Relaxed structures: WMoSe4

In WMoSe4, every Mo atom was replaced by Ti or V. Each began in the structure of WMoSe4, and the atoms and the lattice relaxed within its symmetry.

WTiSe4 (P-6m2), relaxed in PBE+D3(BJ) (GPAW):
{"group": "P-6m2", "cell": {"a": 3.352, "c": 12.559}, "sites": [["Se", "2g", 0, 0, 0.3681], ["Se", "2h", "1/3", "2/3", 0.1307], ["Ti", "1a", 0, 0, 0], ["W", "1d", "1/3", "2/3", 0.5]]}

WVSe4 (P-6m2), held on the lattice of WMoSe4, spin-polarized, relaxed in PBE+D3(BJ) (GPAW):
{"group": "P-6m2", "cell": {"a": 3.277, "c": 12.751}, "sites": [["Se", "2g", 0, 0, 0.3677], ["Se", "2h", "1/3", "2/3", 0.1259], ["V", "1a", 0, 0, 0], ["W", "1d", "1/3", "2/3", 0.5]]}
